Computed properties of Hf4NiGe (I422)

The starting structure is a calculated one from the Alexandria database (agm005877129).

How was it computed?
Structure relaxed by r2SCAN in our DFT code. Also run on that structure: the hybrid HSE06 (our DFT code). Relaxed separately: PBEsol (our DFT code) and the machine-learned potential PET-OMat-S.

Computing times, on virtual CPUs of a shared AMD EPYC server
Method | k-points | One run
r2SCAN (our DFT code) | 10×10×10 | 2 min on 1 CPU
r2SCAN (VASP) | 10×10×10 | not given
PBEsol (our DFT code) | 10×10×10 | 77 s on 1 CPU
r2SCAN-L (VASP) | 10×10×10 | not given
r2SCAN (our DFT code, second run) | 10×10×10 | 81 s on 1 CPU
HSE06 (our DFT code) | 10×10×10 | 94 s on 16 CPUs
PET-OMat-S | n/a | under 1 s on 1 CPU
One run is the wall time to compute the 6-atom cell from scratch, at fixed geometry with those k-points, plus any analysis of its bands, orbitals and charges, which differs between methods.

The properties listed below are for a state with no moment on Ni. HSE06 tends to make a metal's bands too wide and its moments too large, so a GGA is often nearer to measurement. The density of states is a broadened average over interpolated bands, and can be 20% or more from the value at the Fermi level itself.

What does the calculation predict?
Property | r2SCAN | HSE06 | PBEsol | PET-OMat-S
Formation energy (eV/atom) | −0.471 | n/a | −0.486 | −0.449
Volume per atom (Å³) | 18.59 | n/a | 18.13 | 18.86
Bulk modulus (GPa) | n/a | n/a | 138 | 118
Density of states at E_F (states/eV per atom) | 1.09 | 0.82 | 1.15 | n/a
Shear modulus (GPa) | n/a | n/a | 33 | 36
Debye temperature from elasticity (K) | n/a | n/a | 205 | 215
Highest phonon at Γ (cm⁻¹) | n/a | n/a | 238 | 231

It has no band gap in r2SCAN. It has none in HSE06 either.

What is known of its stability?
At 0 K, PBEsol finds no imaginary vibration at the zone centre.

Where are the atoms?
{"space_group": "I422 (No. 97)", "abc_angstrom": [6.47, 6.47, 5.328], "angles": [90, 90, 90], "sites": [["Ni", "2a", 0, 0, 0], ["Ge", "2b", 0, 0, 0.5], ["Hf", "8j", 0.1596, 0.3404, 0.25]]}